Relaxed structures: SbNbO4

In SbNbO4, every Nb atom was replaced by V or Ta. Each began in the structure of SbNbO4, and the atoms and the lattice relaxed within its symmetry.

SbVO4 (Cmc21), relaxed in PBEsol (Quantum ESPRESSO):
{"group": "Cmc2_1", "cell": {"a": 3.727, "b": 14.0, "c": 5.721}, "sites": [["O", "4a", 0, 0.0965, 0.1149], ["O", "4a", 0, 0.3051, 0.7806], ["O", "4a", 0, 0.3207, 0.3258], ["O", "4a", 0, 0.4946, 0.8596], ["Sb", "4a", 0, 0.1746, 0.4419], ["V", "4a", 0, 0.4101, 0.5298]]}

SbTaO4 (Cmc21), unstable to distortion according to a learned potential, relaxed in PBEsol (Quantum ESPRESSO):
{"group": "Cmc2_1", "cell": {"a": 3.9, "b": 14.798, "c": 5.658}, "sites": [["O", "4a", 0, 0.1002, 0.1101], ["O", "4a", 0, 0.3022, 0.3427], ["O", "4a", 0, 0.3242, 0.8211], ["O", "4a", 0, 0.4856, 0.2706], ["Sb", "4a", 0, 0.176, 0.4712], ["Ta", "4a", 0, 0.411, 0.5368]]}

SbTaO4 (Cmc21), unstable to distortion according to a learned potential, relaxed in HSE06 (VASP):
{"group": "Cmc2_1", "cell": {"a": 3.919, "b": 14.741, "c": 5.76}, "sites": [["O", "4a", 0, 0.1018, 0.3871], ["O", "4a", 0, 0.3019, 0.1506], ["O", "4a", 0, 0.3245, 0.6815], ["O", "4a", 0, 0.488, 0.2191], ["Sb", "4a", 0, 0.1738, 0.0452], ["Ta", "4a", 0, 0.4105, 0.964]]}

SbVO4 (Cmc21), held on the lattice of SbNbO4, relaxed in r2SCAN (VASP):
{"group": "Cmc2_1", "cell": {"a": 3.929, "b": 14.697, "c": 5.774}, "sites": [["O", "4a", 0, 0.1138, 0.4019], ["O", "4a", 0, 0.2863, 0.1589], ["O", "4a", 0, 0.3394, 0.6796], ["O", "4a", 0, 0.4703, 0.1572], ["Sb", "4a", 0, 0.1503, 0.0617], ["V", "4a", 0, 0.3819, 0.9881]]}

SbVO4 (Cmc21), held on the lattice of SbNbO4, relaxed in PBEsol (Quantum ESPRESSO):
{"group": "Cmc2_1", "cell": {"a": 3.909, "b": 14.782, "c": 5.715}, "sites": [["O", "4a", 0, 0.1123, 0.4006], ["O", "4a", 0, 0.2907, 0.1644], ["O", "4a", 0, 0.3358, 0.681], ["O", "4a", 0, 0.4721, 0.1576], ["Sb", "4a", 0, 0.1545, 0.056], ["V", "4a", 0, 0.3843, 0.9878]]}

SbVO4 (Cmc21), held on the lattice of SbNbO4, relaxed in HSE06 (VASP):
{"group": "Cmc2_1", "cell": {"a": 3.912, "b": 14.7, "c": 5.802}, "sites": [["O", "4a", 0, 0.1161, 0.4041], ["O", "4a", 0, 0.2842, 0.158], ["O", "4a", 0, 0.343, 0.6803], ["O", "4a", 0, 0.4666, 0.1511], ["Sb", "4a", 0, 0.1481, 0.0644], ["V", "4a", 0, 0.3785, 0.9896]]}
